Relaxed structures: Hf6RhPb2

A uniaxial stress strained Hf6RhPb2 along [0001]. Positive strain is tensile. Indices refer to the conventional cell of the ordered crystal (P-62m). The atoms and the rest of the lattice relaxed, so that the only stress is the imposed one.

Hf6RhPb2 (P-62m), -1% uniaxial strain along [0001], relaxed in r2SCAN (VASP):
{"group": "P-62m", "cell": {"a": 8.035, "c": 3.455}, "sites": [["Hf", "3f", 0, 0.3902, 0], ["Hf", "3g", 0, 0.752, 0.5], ["Pb", "2d", "1/3", "2/3", 0.5], ["Rh", "1a", 0, 0, 0]]}

Hf6RhPb2 (P-62m), -1% uniaxial strain along [0001], relaxed in PBEsol (VASP):
{"group": "P-62m", "cell": {"a": 7.995, "c": 3.415}, "sites": [["Hf", "3f", 0, 0.3883, 0], ["Hf", "3g", 0, 0.7505, 0.5], ["Pb", "2d", "1/3", "2/3", 0.5], ["Rh", "1a", 0, 0, 0]]}

Hf6RhPb2 (P-62m), +1% uniaxial strain along [0001], relaxed in r2SCAN (VASP):
{"group": "P-62m", "cell": {"a": 7.981, "c": 3.525}, "sites": [["Hf", "3f", 0, 0.3906, 0], ["Hf", "3g", 0, 0.7538, 0.5], ["Pb", "2d", "1/3", "2/3", 0.5], ["Rh", "1a", 0, 0, 0]]}

Hf6RhPb2 (P-62m), +1% uniaxial strain along [0001], relaxed in PBEsol (VASP):
{"group": "P-62m", "cell": {"a": 7.94, "c": 3.484}, "sites": [["Hf", "3f", 0, 0.3891, 0], ["Hf", "3g", 0, 0.7521, 0.5], ["Pb", "2d", "1/3", "2/3", 0.5], ["Rh", "1a", 0, 0, 0]]}

Hf6RhPb2 (P-62m), +2% uniaxial strain along [0001], relaxed in r2SCAN (VASP):
{"group": "P-62m", "cell": {"a": 7.954, "c": 3.56}, "sites": [["Hf", "3f", 0, 0.3908, 0], ["Hf", "3g", 0, 0.7545, 0.5], ["Pb", "2d", "1/3", "2/3", 0.5], ["Rh", "1a", 0, 0, 0]]}

Hf6RhPb2 (P-62m), +2% uniaxial strain along [0001], relaxed in PBEsol (VASP):
{"group": "P-62m", "cell": {"a": 7.913, "c": 3.518}, "sites": [["Hf", "3f", 0, 0.3893, 0], ["Hf", "3g", 0, 0.7529, 0.5], ["Pb", "2d", "1/3", "2/3", 0.5], ["Rh", "1a", 0, 0, 0]]}

Hf6RhPb2 (P-62m), +2% uniaxial strain along [0001], other dimensions held, relaxed in r2SCAN (VASP):
{"group": "P-62m", "cell": {"a": 8.009, "c": 3.56}, "sites": [["Hf", "3f", 0, 0.3902, 0], ["Hf", "3g", 0, 0.7551, 0.5], ["Pb", "2d", "1/3", "2/3", 0.5], ["Rh", "1a", 0, 0, 0]]}

Hf6RhPb2 (P-62m), +2% uniaxial strain along [0001], other dimensions held, relaxed in PBEsol (VASP):
{"group": "P-62m", "cell": {"a": 7.968, "c": 3.518}, "sites": [["Hf", "3f", 0, 0.3886, 0], ["Hf", "3g", 0, 0.7535, 0.5], ["Pb", "2d", "1/3", "2/3", 0.5], ["Rh", "1a", 0, 0, 0]]}
